Crystal record: Hf2VS4Se2 (Cm)

The starting structure is that of HfS2 (P-3m1), with 1/3 of the Hf replaced by V and 1/3 of the S replaced by Se in one ordered arrangement.

How was it computed?
GPAW relaxed the cell in PBE+D3(BJ), with GPAW's PBE PAW data sets, plane waves to 500 eV, Gaussian smearing of 0.1 eV, D3(BJ) dispersion.

Computing times, on virtual CPUs of a shared server
Method | k-points | One run
PBE+D3(BJ) (GPAW) | 8×5×8 | 7.3 min on 8 CPUs
One run is the wall time to compute the 9-atom cell from scratch, at fixed geometry with those k-points, plus any analysis of its bands, orbitals and charges, which differs between methods.

The density of states is a broadened average over interpolated bands, and can be 20% or more from the value at the Fermi level itself. The formation energy's elemental references include the S8 molecule. The spins were started parallel, and another order may lie lower. The k-mesh alone can make changes of about 3% in the density of states, so its trend here is hardly resolved.

Where are the atoms?
The crystal is monoclinic (Cm). Its primitive cell in extended XYZ format, in Å:
9
Lattice="0 3.5144 0 -0.0091 0 5.7976 9.1413 -1.7572 -0.0142" pbc="T T T"
S 8.135 0 1.479
S 4.964 1.757 1.516
S 3.946 0 4.408
S 2.165 0 1.412
V 3.058 1.757 0.017
Se 7.083 1.757 4.193
Se 1.137 1.757 4.181
Hf 0.069 0 0.067
Hf 5.981 0 0.063

What does the calculation predict?
Property | PBE+D3(BJ)
Formation energy (eV/atom) | −1.282
Spin moment per atom (μB) | 0.12
Volume per atom (Å³) | 20.70
Density of states at E_F (states/eV per atom) | 0.48

It has no band gap in PBE+D3(BJ), and the states at the Fermi level are mainly V d.